Relaxed structures: CuAuAgIn

In CuAuAgIn, every Au atom was replaced by Ni, Pd or Sn. Each began in the structure of CuAuAgIn, and the atoms and the lattice relaxed within its symmetry.

CuAuAgIn (Pmm2), relaxed in PBEsol (VASP):
{"group": "Pmm2", "cell": {"a": 4.535, "b": 5.912, "c": 4.954}, "sites": [["Ag", "1a", 0, 0, 0.3224], ["Ag", "1d", 0.5, 0.5, 0.6654], ["Au", "2g", 0, 0.2492, 0.8426], ["Cu", "2h", 0.5, 0.2538, 0.1665], ["In", "1b", 0, 0.5, 0.3238], ["In", "1c", 0.5, 0, 0.6702]]}

CuAuAgIn (Pmm2), relaxed in SOGGA11 (VASP):
{"group": "Pmm2", "cell": {"a": 4.632, "b": 6.175, "c": 4.988}, "sites": [["Ag", "1a", 0, 0, 0.3186], ["Ag", "1d", 0.5, 0.5, 0.6704], ["Au", "2g", 0, 0.2481, 0.8391], ["Cu", "2h", 0.5, 0.2576, 0.1672], ["In", "1b", 0, 0.5, 0.3176], ["In", "1c", 0.5, 0, 0.6807]]}

CuSnAgIn (Pmm2), unstable to distortion according to a learned potential, relaxed in SOGGA11 (VASP):
{"group": "Pmm2", "cell": {"a": 4.312, "b": 6.196, "c": 6.454}, "sites": [["Ag", "1a", 0, 0, 0.262], ["Ag", "1d", 0.5, 0.5, 0.6732], ["Cu", "2h", 0.5, 0.277, 0.1912], ["In", "1b", 0, 0.5, 0.3551], ["In", "1c", 0.5, 0, 0.5692], ["Sn", "2g", 0, 0.2468, 0.8791]]}

CuNiAgIn (Pmm2), held on the lattice of CuAuAgIn, relaxed in PBEsol (VASP):
{"group": "Pmm2", "cell": {"a": 4.535, "b": 5.912, "c": 4.953}, "sites": [["Ag", "1a", 0, 0, 0.3061], ["Ag", "1d", 0.5, 0.5, 0.6958], ["Cu", "2h", 0.5, 0.251, 0.1598], ["In", "1b", 0, 0.5, 0.3152], ["In", "1c", 0.5, 0, 0.6949], ["Ni", "2g", 0, 0.2514, 0.8342]]}
